Relaxed structures: MgCu2SiS3Se

In MgCu2SiS3Se, a fraction x of the Si atoms was replaced by Ge. Every composition used one cell of 16 atoms with 2 of these sites, and the atoms and the lattice relaxed.

MgCu2SiS3Se (Cm), relaxed in HSE06 (VASP):
{"group": "Cm", "cell": {"a": 7.757, "b": 7.726, "c": 6.487, "beta": 126.13}, "sites": [["Cu", "4b", 0.4999, 0.2633, 0.9994], ["Mg", "2a", 0.4932, 0, 0.475], ["S", "2a", 0.3856, 0.5, 0.7286], ["S", "4b", 0.3667, 0.2775, 0.2388], ["Se", "2a", 0.3465, 0, 0.7421], ["Si", "2a", 0.4841, 0.5, 0.4827]]}

MgCu2SiS3Se (Cm), relaxed in PBEsol (GPAW):
{"group": "Cm", "cell": {"a": 7.714, "b": 7.717, "c": 6.397, "beta": 126.46}, "sites": [["Cu", "4b", 0.0003, 0.2364, 0.0002], ["Mg", "2a", 0.4918, 0, 0.4709], ["S", "2a", 0.3881, 0.5, 0.738], ["S", "4b", 0.3625, 0.2766, 0.2308], ["Se", "2a", 0.3527, 0, 0.7502], ["Si", "2a", 0.4844, 0.5, 0.4835]]}

Mg2Cu4SiGeS6Se2 (Cm), relaxed in PBEsol (GPAW):
{"group": "Cm", "cell": {"a": 10.399, "b": 7.745, "c": 7.741, "beta": 90.52}, "sites": [["Cu", "4b", 0.0002, 0.2362, 0.0024], ["Cu", "4b", 0.4997, 0.2359, 0.4977], ["Ge", "2a", 0.2579, 0.5, 0.743], ["Mg", "2a", 0.2635, 0, 0.7562], ["Mg", "2a", 0.2659, 0.5, 0.2556], ["S", "2a", 0.1271, 0.5, 0.509], ["S", "2a", 0.1309, 0, 0.0202], ["S", "4b", 0.3831, 0.2232, 0.2471], ["S", "4b", 0.3905, 0.2685, 0.7477], ["Se", "2a", 0.121, 0.5, 0.986], ["Se", "2a", 0.1245, 0, 0.4773], ["Si", "2a", 0.2575, 0, 0.2431]]}

MgCu2GeS3Se (Cm), relaxed in HSE06 (VASP):
{"group": "Cm", "cell": {"a": 7.809, "b": 7.782, "c": 6.578, "beta": 125.98}, "sites": [["Cu", "4b", 0.4994, 0.2639, 0.9993], ["Ge", "2a", 0.4857, 0.5, 0.4843], ["Mg", "2a", 0.4924, 0, 0.4742], ["S", "2a", 0.3813, 0.5, 0.7361], ["S", "4b", 0.3631, 0.27, 0.2309], ["Se", "2a", 0.358, 0, 0.7498]]}

MgCu2GeS3Se (Cm), relaxed in PBEsol (GPAW):
{"group": "Cm", "cell": {"a": 7.767, "b": 7.771, "c": 6.512, "beta": 126.18}, "sites": [["Cu", "4b", 0.4998, 0.2642, 0.9998], ["Ge", "2a", 0.4861, 0.5, 0.4852], ["Mg", "2a", 0.4912, 0, 0.4713], ["S", "2a", 0.3835, 0.5, 0.7461], ["S", "4b", 0.3586, 0.2684, 0.2219], ["Se", "2a", 0.3649, 0, 0.7588]]}

MgCu2GeS3Se (Cm), relaxed in r2SCAN (VASP):
{"group": "Cm", "cell": {"a": 7.78, "b": 7.767, "c": 6.548, "beta": 126.03}, "sites": [["Cu", "4b", 0.4997, 0.2648, 0.9999], ["Ge", "2a", 0.4859, 0.5, 0.4845], ["Mg", "2a", 0.4919, 0, 0.4729], ["S", "2a", 0.3822, 0.5, 0.7414], ["S", "4b", 0.3605, 0.2686, 0.2259], ["Se", "2a", 0.362, 0, 0.7542]]}
